Th2InH4 (I4/mcm)

Th2InH4 was derived from Th2AlH4 (I4/mcm) by replacing Al by In.

The geometry is from r2SCAN (our DFT code, 500 eV cutoff) under symmetry constraints. Single-point runs followed with all-electron WC+SOC (FLEUR). Values from PBEsol (our DFT code) and the machine-learned potential MACE-MPA-0 follow a separate relaxation.

Computing times, on virtual CPUs of a shared Intel Xeon (Granite Rapids) server
Method | k-points | One run
r2SCAN (our DFT code) | 6×6×6 | 85 s on 1 CPU
PBEsol (our DFT code) | 6×6×6 | 50 s on 1 CPU
WC+SOC (FLEUR) | 6×6×6 | not given
r2SCAN+SOC (our DFT code) | 6×6×6 | 2.5 min on 4 CPUs
MACE-MPA-0 | n/a | under 1 s on 1 CPU
One run is the wall time to compute the 14-atom cell from scratch, at fixed geometry with those k-points, plus any analysis of its bands, orbitals and charges, which differs between methods.

The density of states is a broadened average over interpolated bands, and can be 20% or more from the value at the Fermi level itself.

Property | r2SCAN | PBEsol | WC+SOC | MACE-MPA-0
Formation energy (eV/atom) | −0.558 | −0.551 | n/a | −0.518
Volume per atom (Å³) | 14.19 | 13.69 | n/a | 14.19
Bulk modulus (GPa) | 99 | 104 | n/a | 100
Density of states within 0.4 eV of E_F (states/eV per atom) | 0.25 | 0.29 | 0.31 | n/a
Shear modulus (GPa) | 64 | 66 | n/a | 56
Debye temperature from elasticity (K) | 349 | 353 | n/a | 328
Highest phonon at Γ (cm⁻¹) | n/a | 1281 | n/a | 1219

It has no band gap in r2SCAN, and the states at the Fermi level are mainly Th d and Th f.

At 0 K, PBEsol finds no imaginary vibration at the zone centre.

{"space_group": "I4/mcm (No. 140)", "abc_angstrom": [7.774, 7.774, 6.574], "angles": [90, 90, 90], "sites": [["H", "16l", 0.1291, 0.3709, 0.1501], ["In", "4a", 0, 0, 0.25], ["Th", "8h", 0.3394, 0.1606, 0]]}